Relaxed structures: Fe7Co5Pd2

The amount of Zn in Fe7Co5Pd2 was varied, by putting it in place of one Fe atom (site 3 of 4) in cells of 28 and 14 atoms. In each cell the atoms and the lattice relaxed.

Zn substituting for Fe (site 3 of 4) in Fe7Co5Pd2 (P4/mmm), 7.14% Zn, spin-polarized, relaxed in PBEsol:
28
Lattice="-2.747 2.747 0 -2.747 -2.747 0 2.747 0 21.6694" pbc="T T T"
Fe -2.747 0 0.001
Fe 0 0 0.006
Co -1.374 -1.374 1.432
Co -1.374 1.374 1.432
Fe -2.747 0 2.858
Fe 0 0 2.889
Co -1.374 -1.374 4.273
Co -1.374 1.374 4.273
Fe -2.747 0 5.737
Zn 0 0 5.848
Pd -1.374 -1.374 7.576
Pd -1.374 1.374 7.576
Fe -2.747 0 9.39
Fe 0 0 9.359
Co -1.374 -1.374 10.846
Co -1.374 1.374 10.846
Fe -2.747 0 12.296
Fe 0 0 12.291
Pd -1.374 -1.374 14.091
Pd -1.374 1.374 14.091
Fe -2.747 0 15.894
Fe 0 0 15.893
Co -1.374 -1.374 17.381
Co -1.374 1.374 17.381
Fe -2.747 0 18.792
Fe 0 0 18.79
Co -1.374 -1.374 20.229
Co -1.374 1.374 20.229

Zn substituting for Fe (site 3 of 4) in Fe7Co5Pd2 (P4/mmm), 14.3% Zn, spin-polarized, relaxed in PBEsol:
14
Lattice="2.7625 0 0 0 2.7625 0 0 0 21.4819" pbc="T T T"
Fe 0 0 0.011
Co 1.381 1.381 1.42
Fe 0 0 2.867
Co 1.381 1.381 4.193
Zn 0 0 5.771
Pd 1.381 1.381 7.52
Fe 0 0 9.288
Co 1.381 1.381 10.742
Fe 0 0 12.181
Pd 1.381 1.381 13.966
Fe 0 0 15.756
Co 1.381 1.381 17.228
Fe 0 0 18.633
Co 1.381 1.381 20.057

Zn substituting for Fe (site 3 of 4) in Fe7Co5Pd2 (P4/mmm), 14.3% Zn, spin-polarized, relaxed in HSE06:
14
Lattice="2.8973 0 0 0 2.8973 0 0 0 20.927" pbc="T T T"
Fe 0 0 0.022
Co 1.449 1.449 1.408
Fe 0 0 2.875
Co 1.449 1.449 4.217
Zn 0 0 5.705
Pd 1.449 1.449 7.411
Fe 0 0 9.034
Co 1.449 1.449 10.429
Fe 0 0 11.835
Pd 1.449 1.449 13.579
Fe 0 0 15.26
Co 1.449 1.449 16.643
Fe 0 0 18.106
Co 1.449 1.449 19.5
